Relaxed structures: AuGeTe4

The outermost plane of Te on both faces of a (100) film of AuGeTe4 was replaced by S or Se. The film has 12 atoms in its cell. They relaxed, at the in-plane lattice that an earlier step gave it.

A (100) film of AuGeTe4, about 10 Å thick (on the ordered crystal's own axes), relaxed in PBEsol:
12
Lattice="4.1844 0 0 0 7.0842 0 0 0 21.3694" pbc="T T F"
Te 2.092 1.189 6.596
Te 0 4.766 6.666
Ge 0 0.052 7.986
Au 2.092 3.593 8.057
Te 0 2.531 9.697
Te 2.092 5.913 9.717
Te 2.092 1.156 11.672
Te 0 4.858 11.652
Au 0 0.095 13.312
Ge 2.092 3.635 13.384
Te 2.092 6.006 14.703
Te 0 2.499 14.773

A (100) film of AuGeTe4, about 10 Å thick (on the ordered crystal's own axes), with S for the outermost Te, relaxed in PBEsol:
12
Lattice="4.1844 0 0 0 7.0842 0 0 0 21.1762" pbc="T T F"
S 2.092 0.737 6.893
S 0 4.687 6.917
Ge 0 6.911 7.688
Au 2.092 3.743 7.994
Te 0 2.596 9.468
Te 2.092 6.149 9.739
Te 0 4.623 11.437
Te 2.092 1.092 11.708
Au 0 7.029 13.182
Ge 2.092 3.861 13.488
S 0 2.95 14.283
S 2.092 6.085 14.259

A (100) film of AuGeTe4, about 10 Å thick (on the ordered crystal's own axes), with Se for the outermost Te, relaxed in PBEsol:
12
Lattice="4.1844 0 0 0 7.0842 0 0 0 21.1762" pbc="T T F"
Se 2.092 1.005 6.738
Se 0 4.721 6.796
Ge 0 7.016 7.804
Au 2.092 3.621 7.988
Te 0 2.58 9.55
Te 2.092 6.029 9.694
Te 0 4.743 11.482
Te 2.092 1.108 11.626
Au 0 0.066 13.188
Ge 2.092 3.756 13.372
Se 0 2.682 14.438
Se 2.092 6.051 14.38
